Computed properties of ScIn2Al (P4/mmm)

ScIn2Al was derived from YIn2Al (P4/mmm) by replacing Y by Sc.

The geometry is from r2SCAN (our DFT code, 500 eV cutoff) under symmetry constraints. Values from the hybrid HSE06 (our DFT code) follow a separate relaxation.

Computing times, on virtual CPUs of a shared AMD EPYC server
Method | k-points | One run
r2SCAN (our DFT code) | 9×9×8 | 28 s on 1 CPU
SCAN (GPAW) | 9×9×8 | not given
HSE06 (our DFT code) | 7×7×7 | 47 s on 2 CPUs
HSE12s (our DFT code) | 7×7×7 | 52 s on 2 CPUs
One run is the wall time to compute the 4-atom cell from scratch, at fixed geometry with those k-points, plus any analysis of its bands, orbitals and charges, which differs between methods.

The plasma energy is the unscreened one, from the bands' slopes on the Fermi surface, which was sampled on a fine grid of its own, and not on the k-mesh. It is not the plasmon's energy, which is shifted by transitions between bands. Among metals that have been measured, Drude fits to optical data mostly come within 10% of such values for simple and noble metals. They are up to about 40% lower for transition metals and their compounds, and lower still for strongly correlated ones. The mean over directions is a root mean square. The resistivity is only the part that phonons cause in a perfect, ordered crystal, by the Boltzmann equation with harmonic phonons and no thermal expansion. In tests, half of 74 compounds measured 1.1 to 2 times r2SCAN's value, or 1.2 to 2.1 times PBEsol's, in part from their defects. A quarter measured more, carbides often several times as much, and a few about a third less than was computed. The mean over directions is the inverse of the mean conductivity, and is near a polycrystal's value. HSE06 tends to make a metal's bands too wide and its moments too large, so a GGA is often nearer to measurement.

data_ScIn2Al
_symmetry_space_group_name_H-M 'P4/mmm'
_symmetry_Int_Tables_number 123
_cell_length_a 4.351
_cell_length_b 4.351
_cell_length_c 4.373
_cell_angle_alpha 90
_cell_angle_beta 90
_cell_angle_gamma 90
loop_
_atom_site_label
_atom_site_fract_x
_atom_site_fract_y
_atom_site_fract_z
Al1 0.5 0.5 0
Sc1 0 0 0
In1 0 0.5 0.5

Formation energy (eV/atom): r2SCAN gives −0.377, HSE06 gives −0.356
Volume per atom (Å³): r2SCAN gives 20.69, HSE06 gives 20.75
Resistivity from phonons at 300 K (mean over directions), in μΩ cm: r2SCAN gives 12.1
Drude plasma energy (mean over directions), in eV: r2SCAN gives 5.87

It has no band gap in r2SCAN. It has none in HSE06 or HSE12s either. VdW-DF2 in the program VASP disagrees on the volume per atom, giving 23.24 Å³.

At 0 K, r2SCAN finds no imaginary vibration in a supercell of 108 atoms.